Relaxed structures: Ni3Ga2Al

In Ni3Ga2Al, a fraction x of the Al atoms was replaced by In. Every composition used one cell of 12 atoms with 2 of these sites, and the atoms and the lattice relaxed.

Ni3Ga2Al (P4/mmm), relaxed in r2SCAN (our DFT code):
{"group": "P4/mmm", "cell": {"a": 2.878, "c": 8.582}, "sites": [["Al", "1d", 0.5, 0.5, 0.5], ["Ga", "2h", 0.5, 0.5, 0.168], ["Ni", "1a", 0, 0, 0], ["Ni", "2g", 0, 0, 0.3343]]}

Ni3Ga2Al (P4/mmm), relaxed in optB86b-vdW (VASP):
{"group": "P4/mmm", "cell": {"a": 2.893, "c": 8.623}, "sites": [["Al", "1d", 0.5, 0.5, 0.5], ["Ga", "2h", 0.5, 0.5, 0.1679], ["Ni", "1a", 0, 0, 0], ["Ni", "2g", 0, 0, 0.3346]]}

Ni3Ga2Al (P4/mmm), relaxed in r2SCAN+rVV10 (our DFT code):
{"group": "P4/mmm", "cell": {"a": 2.87, "c": 8.555}, "sites": [["Al", "1d", 0.5, 0.5, 0.5], ["Ga", "2h", 0.5, 0.5, 0.1678], ["Ni", "1a", 0, 0, 0], ["Ni", "2g", 0, 0, 0.334]]}

Ni3Ga2Al (P4/mmm), relaxed in mBEEF (VASP):
{"group": "P4/mmm", "cell": {"a": 2.871, "c": 8.547}, "sites": [["Al", "1d", 0.5, 0.5, 0.5], ["Ga", "2h", 0.5, 0.5, 0.1681], ["Ni", "1a", 0, 0, 0], ["Ni", "2g", 0, 0, 0.3357]]}

Ni3Ga2Al (P4/mmm), relaxed in HSE06 (our DFT code):
{"group": "P4/mmm", "cell": {"a": 2.874, "c": 8.649}, "sites": [["Al", "1d", 0.5, 0.5, 0.5], ["Ga", "2h", 0.5, 0.5, 0.168], ["Ni", "1a", 0, 0, 0], ["Ni", "2g", 0, 0, 0.3365]]}

Ni6Ga4AlIn (I4/mmm), relaxed in PBEsol (our DFT code):
{"group": "I4/mmm", "cell": {"a": 4.119, "c": 17.513}, "sites": [["Al", "2a", 0, 0, 0], ["Ga", "4e", 0, 0, 0.1684], ["Ga", "4e", 0, 0, 0.3296], ["In", "2b", 0, 0, 0.5], ["Ni", "4d", 0, 0.5, 0.25], ["Ni", "8g", 0, 0.5, 0.093]]}

Ni6Ga4AlIn (I4/mmm), relaxed in optB86b-vdW (VASP):
{"group": "I4/mmm", "cell": {"a": 4.149, "c": 17.619}, "sites": [["Al", "2a", 0, 0, 0], ["Ga", "4e", 0, 0, 0.1683], ["Ga", "4e", 0, 0, 0.3295], ["In", "2b", 0, 0, 0.5], ["Ni", "4d", 0, 0.5, 0.25], ["Ni", "8g", 0, 0.5, 0.093]]}

Ni6Ga4AlIn (I4/mmm), relaxed in r2SCAN+rVV10 (our DFT code):
{"group": "I4/mmm", "cell": {"a": 4.112, "c": 17.504}, "sites": [["Al", "2a", 0, 0, 0], ["Ga", "4e", 0, 0, 0.1683], ["Ga", "4e", 0, 0, 0.3296], ["In", "2b", 0, 0, 0.5], ["Ni", "4d", 0, 0.5, 0.25], ["Ni", "8g", 0, 0.5, 0.0929]]}

Ni6Ga4AlIn (I4/mmm), relaxed in HSE06 (our DFT code):
{"group": "I4/mmm", "cell": {"a": 4.135, "c": 17.559}, "sites": [["Al", "2a", 0, 0, 0], ["Ga", "4e", 0, 0, 0.1682], ["Ga", "4e", 0, 0, 0.33], ["In", "2b", 0, 0, 0.5], ["Ni", "4d", 0, 0.5, 0.25], ["Ni", "8g", 0, 0.5, 0.0925]]}

Ni3Ga2In (P4/mmm), relaxed in r2SCAN (our DFT code):
{"group": "P4/mmm", "cell": {"a": 2.95, "c": 8.972}, "sites": [["Ga", "2h", 0.5, 0.5, 0.1562], ["In", "1d", 0.5, 0.5, 0.5], ["Ni", "1a", 0, 0, 0], ["Ni", "2g", 0, 0, 0.3]]}

Ni3Ga2In (P4/mmm), relaxed in PBEsol (our DFT code):
{"group": "P4/mmm", "cell": {"a": 2.943, "c": 8.939}, "sites": [["Ga", "2h", 0.5, 0.5, 0.1564], ["In", "1d", 0.5, 0.5, 0.5], ["Ni", "1a", 0, 0, 0], ["Ni", "2g", 0, 0, 0.3005]]}

Ni3Ga2In (P4/mmm), relaxed in r2SCAN+rVV10 (our DFT code):
{"group": "P4/mmm", "cell": {"a": 2.938, "c": 8.937}, "sites": [["Ga", "2h", 0.5, 0.5, 0.1563], ["In", "1d", 0.5, 0.5, 0.5], ["Ni", "1a", 0, 0, 0], ["Ni", "2g", 0, 0, 0.3006]]}

Ni3Ga2In (P4/mmm), relaxed in mBEEF (VASP):
{"group": "P4/mmm", "cell": {"a": 2.93, "c": 9.006}, "sites": [["Ga", "2h", 0.5, 0.5, 0.1556], ["In", "1d", 0.5, 0.5, 0.5], ["Ni", "1a", 0, 0, 0], ["Ni", "2g", 0, 0, 0.3009]]}
